Crystal record: In3Bi2S7 (Cmc21)

The starting structure is a calculated one from the Alexandria database (agm005636403).

Method
We optimised the atoms and lattice with plane-wave r2SCAN in our DFT code, keeping the symmetry. For comparison we relaxed it with PBEsol (our DFT code), r2SCAN+SOC (our DFT code) and the machine-learned potential MACE-MPA-0.

Computing times, on virtual CPUs of a shared Intel Xeon server
Method | k-points | One run
r2SCAN (our DFT code) | 3×3×3 | 2 min on 2 CPUs
r2SCAN (VASP) | 3×3×3 | not given
PBEsol (our DFT code) | 3×3×3 | 2.6 min on 1 CPU
r2SCAN+SOC (our DFT code) | 3×3×3 | 2.5 min on 8 CPUs
HSE06 (VASP) | 2×2×2 | not given
MACE-MPA-0 | n/a | under 1 s on 1 CPU
One run is the wall time to compute the 24-atom cell from scratch, at fixed geometry with those k-points, plus any analysis of its bands, orbitals and charges, which differs between methods. Semilocal runs correct the energies, forces and stresses of HSE06 (VASP) for a coarse k-mesh, and a single run's time leaves them out.

The formation energy's elemental references include the S8 molecule.

Properties
Property | r2SCAN | PBEsol | r2SCAN+SOC | MACE-MPA-0
Formation energy (eV/atom) | −0.530 | −0.426 | −0.484 | −0.413
Bulk modulus (GPa) | n/a | n/a | n/a | 50

GAM in the program VASP disagrees on the formation energy, giving −0.260 eV/atom. The hybrid HSE06 in our DFT code has no result, as its electronic state failed the program's own checks.

Stability
At 0 K, PBEsol finds a vibration that is very soft or unstable.

Structure
The crystal is orthorhombic, Cmc21 (No. 36), with a = 24.353 Å, b = 6.853 Å, c = 7.153 Å. Its sites are S 4a (0, 0.127, 0.837), 8b (0.0882, 0.375, 0.375), 8b (0.1584, 0.049, 0.717), 8b (0.2105, 0.397, 0.075); In 4a (0, 0.213, 0.488), 8b (0.1970, 0.248, 0.432); Bi 8b (0.3923, 0.252, 0.500). Bi has 6 S at 2.73 to 2.99 Å.